Relaxed structures: SrHfO3

In SrHfO3, one Sr atom in 6 was replaced by K, Ba or Bi. All runs used one cell of 30 atoms, in which the atoms and the lattice relaxed.

SrHfO3 (Imma), relaxed in PBE (VASP):
{"group": "Imma", "cell": {"a": 5.824, "b": 8.183, "c": 5.834}, "sites": [["Hf", "4a", 0, 0, 0], ["O", "4e", 0, 0.25, 0.9256], ["O", "8g", 0.25, 0.0403, 0.25], ["Sr", "4e", 0, 0.25, 0.4913]]}

SrHfO3 (Imma), relaxed in r2SCAN+rVV10 (VASP):
{"group": "Imma", "cell": {"a": 5.759, "b": 8.097, "c": 5.786}, "sites": [["Hf", "4a", 0, 0, 0], ["O", "4e", 0, 0.25, 0.0735], ["O", "8g", 0.25, 0.0397, 0.75], ["Sr", "4e", 0, 0.25, 0.5076]]}

K substituting for Sr in SrHfO3 (Imma), 1 in 6, spin-polarized, relaxed in PBE (VASP):
{"group": "Imm2", "cell": {"a": 8.218, "b": 17.523, "c": 5.839}, "sites": [["Hf", "4c", 0.2489, 0, 0.7533], ["Hf", "8e", 0.2491, 0.1665, 0.2479], ["K", "2a", 0, 0, 0.2574], ["O", "2a", 0, 0, 0.7916], ["O", "2b", 0, 0.5, 0.1828], ["O", "4d", 0, 0.1686, 0.1825], ["O", "4d", 0, 0.3272, 0.8124], ["O", "8e", 0.2091, 0.4184, 0.5078], ["O", "8e", 0.2135, 0.2537, 0.4875], ["O", "8e", 0.2304, 0.0892, 0.5172], ["Sr", "2b", 0, 0.5, 0.7457], ["Sr", "4d", 0, 0.17, 0.741], ["Sr", "4d", 0, 0.3366, 0.2512]]}

Ba substituting for Sr in SrHfO3 (Imma), 1 in 6, relaxed in PBE (VASP):
{"group": "Imm2", "cell": {"a": 8.216, "b": 17.534, "c": 5.849}, "sites": [["Ba", "2a", 0, 0, 0.2558], ["Hf", "4c", 0.2481, 0.5, 0.2521], ["Hf", "8e", 0.2492, 0.3324, 0.7487], ["O", "2a", 0, 0, 0.801], ["O", "2b", 0, 0.5, 0.18], ["O", "4d", 0, 0.166, 0.1792], ["O", "4d", 0, 0.329, 0.8195], ["O", "8e", 0.2103, 0.2531, 0.4894], ["O", "8e", 0.2107, 0.4186, 0.508], ["O", "8e", 0.2213, 0.0869, 0.5105], ["Sr", "2b", 0, 0.5, 0.7444], ["Sr", "4d", 0, 0.1693, 0.7404], ["Sr", "4d", 0, 0.3362, 0.255]]}

Bi substituting for Sr in SrHfO3 (Imma), 1 in 6, spin-polarized, relaxed in PBE (VASP) (doubtful: the cells may differ in a second way, such as a distortion that only some of them made, so their differences needn't come from the stated change):
{"group": "Imm2", "cell": {"a": 8.184, "b": 17.529, "c": 5.869}, "sites": [["Bi", "2b", 0, 0.5, 0.6646], ["Hf", "4c", 0.2493, 0, 0.7371], ["Hf", "8e", 0.2495, 0.1672, 0.2566], ["O", "2a", 0, 0, 0.8242], ["O", "2b", 0, 0.5, 0.1752], ["O", "4d", 0, 0.1693, 0.1815], ["O", "4d", 0, 0.3287, 0.8245], ["O", "8e", 0.2037, 0.0861, 0.5093], ["O", "8e", 0.2119, 0.2516, 0.4998], ["O", "8e", 0.2167, 0.4167, 0.5058], ["Sr", "2a", 0, 0, 0.2499], ["Sr", "4d", 0, 0.1689, 0.7492], ["Sr", "4d", 0, 0.3319, 0.2576]]}

Bi substituting for Sr in SrHfO3 (Imma), 1 in 6, spin-polarized, relaxed in r2SCAN+rVV10 (VASP) (doubtful: the cells may differ in a second way, such as a distortion that only some of them made, so their differences needn't come from the stated change):
{"group": "Imm2", "cell": {"a": 8.101, "b": 17.324, "c": 5.819}, "sites": [["Bi", "2b", 0, 0.5, 0.6679], ["Hf", "4c", 0.2493, 0, 0.7379], ["Hf", "8e", 0.2492, 0.1672, 0.2564], ["O", "2a", 0, 0, 0.823], ["O", "2b", 0, 0.5, 0.1761], ["O", "4d", 0, 0.1695, 0.1822], ["O", "4d", 0, 0.3293, 0.8226], ["O", "8e", 0.204, 0.0862, 0.5096], ["O", "8e", 0.2126, 0.2519, 0.4989], ["O", "8e", 0.2181, 0.417, 0.5061], ["Sr", "2a", 0, 0, 0.2497], ["Sr", "4d", 0, 0.1689, 0.7503], ["Sr", "4d", 0, 0.3325, 0.2566]]}
